Relaxed structures: LaZn2In

Films of LaZn2In with (001) faces were cut to different thicknesses. Each has the bulk's composition, and bare surfaces. Indices refer to the conventional cell of the ordered crystal (Pmma). The in-plane lattice was held at the bulk's, and all atoms relaxed.

The (001) surface of LaZn2In (Pmma), 7.7 Å film, relaxed in r2SCAN:
8
Lattice="5.3873 0 0 0 4.2703 0 0 0 18.3091" pbc="T T F"
In 4.04 2.135 6.541
La 1.347 0 6.718
Zn 4.04 0 8.448
Zn 0 2.135 9.155
Zn 2.694 2.135 9.155
Zn 1.347 0 9.861
La 4.04 0 11.591
In 1.347 2.135 11.768

The (001) surface of LaZn2In (Pmma), 7.7 Å film, relaxed in PBEsol:
8
Lattice="5.275 0 0 0 4.2658 0 0 0 18.3091" pbc="T T F"
In 3.956 2.133 6.546
La 1.319 0 6.76
Zn 3.956 0 8.45
Zn 0 2.133 9.155
Zn 2.637 2.133 9.155
Zn 1.319 0 9.859
La 3.956 0 11.549
In 1.319 2.133 11.763

The (001) surface of LaZn2In (Pmma), 7.7 Å film, relaxed in r2SCAN+SOC:
8
Lattice="5.3839 0 0 0 4.2693 0 0 0 18.3091" pbc="T T F"
In 4.038 2.135 6.542
La 1.346 0 6.72
Zn 4.038 0 8.447
Zn 0 2.135 9.155
Zn 2.692 2.135 9.155
Zn 1.346 0 9.862
La 4.038 0 11.589
In 1.346 2.135 11.767

The (001) surface of LaZn2In (Pmma), 15.3 Å film, relaxed in r2SCAN:
16
Lattice="5.3873 0 0 0 4.2703 0 0 0 25.9606" pbc="T T F"
In 4.04 2.135 6.497
La 1.347 0 6.75
Zn 4.04 0 8.372
Zn 2.709 2.135 9.126
Zn 5.372 2.135 9.126
Zn 1.347 0 9.831
La 4.04 0 11.494
In 1.347 2.135 11.71
In 4.04 2.135 14.251
La 1.347 0 14.467
Zn 4.04 0 16.13
Zn 0.016 2.135 16.835
Zn 2.678 2.135 16.835
Zn 1.347 0 17.589
La 4.04 0 19.21
In 1.347 2.135 19.464

The (001) surface of LaZn2In (Pmma), 15.3 Å film, relaxed in PBEsol:
16
Lattice="5.275 0 0 0 4.2658 0 0 0 25.9606" pbc="T T F"
In 3.956 2.133 6.535
La 1.319 0 6.825
Zn 3.956 0 8.427
Zn 2.649 2.133 9.172
Zn 5.264 2.133 9.172
Zn 1.319 0 9.877
La 3.956 0 11.507
In 1.319 2.133 11.777
In 3.956 2.133 14.184
La 1.319 0 14.454
Zn 3.956 0 16.084
Zn 0.011 2.133 16.789
Zn 2.626 2.133 16.789
Zn 1.319 0 17.533
La 3.956 0 19.135
In 1.319 2.133 19.425

The (001) surface of LaZn2In (Pmma), 15.3 Å film, relaxed in r2SCAN+SOC:
16
Lattice="5.3839 0 0 0 4.2693 0 0 0 25.9606" pbc="T T F"
In 4.038 2.135 6.494
La 1.346 0 6.744
Zn 4.038 0 8.372
Zn 2.706 2.135 9.122
Zn 5.369 2.135 9.122
Zn 1.346 0 9.827
La 4.038 0 11.496
In 1.346 2.135 11.708
In 4.038 2.135 14.253
La 1.346 0 14.465
Zn 4.038 0 16.134
Zn 0.015 2.135 16.839
Zn 2.677 2.135 16.839
Zn 1.346 0 17.589
La 4.038 0 19.217
In 1.346 2.135 19.467

The (001) surface of LaZn2In (Pmma), 23.0 Å film, relaxed in r2SCAN:
24
Lattice="5.3873 0 0 0 4.2703 0 0 0 33.6122" pbc="T T F"
In 4.04 2.135 6.438
La 1.347 0 6.694
Zn 4.04 0 8.318
Zn 2.708 2.135 9.075
Zn 5.373 2.135 9.075
Zn 1.347 0 9.779
La 4.04 0 11.439
In 1.347 2.135 11.672
In 4.04 2.135 14.191
La 1.347 0 14.444
Zn 4.04 0 16.072
Zn 0 2.135 16.806
Zn 2.694 2.135 16.806
Zn 1.347 0 17.541
La 4.04 0 19.168
In 1.347 2.135 19.422
In 4.04 2.135 21.94
La 1.347 0 22.173
Zn 4.04 0 23.834
Zn 0.014 2.135 24.537
Zn 2.68 2.135 24.537
Zn 1.347 0 25.295
La 4.04 0 26.918
In 1.347 2.135 27.174

The (001) surface of LaZn2In (Pmma), 23.0 Å film, relaxed in PBEsol:
24
Lattice="5.275 0 0 0 4.2658 0 0 0 33.6122" pbc="T T F"
In 3.956 2.133 6.523
La 1.319 0 6.82
Zn 3.956 0 8.418
Zn 2.647 2.133 9.167
Zn 5.265 2.133 9.167
Zn 1.319 0 9.872
La 3.956 0 11.493
In 1.319 2.133 11.787
In 3.956 2.133 14.167
La 1.319 0 14.474
Zn 3.956 0 16.075
Zn 0 2.133 16.806
Zn 2.637 2.133 16.806
Zn 1.319 0 17.538
La 3.956 0 19.138
In 1.319 2.133 19.445
In 3.956 2.133 21.825
La 1.319 0 22.12
Zn 3.956 0 23.74
Zn 0.01 2.133 24.445
Zn 2.628 2.133 24.445
Zn 1.319 0 25.194
La 3.956 0 26.792
In 1.319 2.133 27.089

The (001) surface of LaZn2In (Pmma), 23.0 Å film, relaxed in r2SCAN+SOC:
24
Lattice="5.3839 0 0 0 4.2693 0 0 0 33.6122" pbc="T T F"
In 4.038 2.135 6.436
La 1.346 0 6.688
Zn 4.038 0 8.318
Zn 2.705 2.135 9.071
Zn 5.37 2.135 9.071
Zn 1.346 0 9.775
La 4.038 0 11.44
In 1.346 2.135 11.669
In 4.038 2.135 14.193
La 1.346 0 14.44
Zn 4.038 0 16.074
Zn 0 2.135 16.806
Zn 2.692 2.135 16.806
Zn 1.346 0 17.539
La 4.038 0 19.173
In 1.346 2.135 19.419
In 4.038 2.135 21.944
La 1.346 0 22.172
Zn 4.038 0 23.837
Zn 0.013 2.135 24.541
Zn 2.679 2.135 24.541
Zn 1.346 0 25.295
La 4.038 0 26.924
In 1.346 2.135 27.176
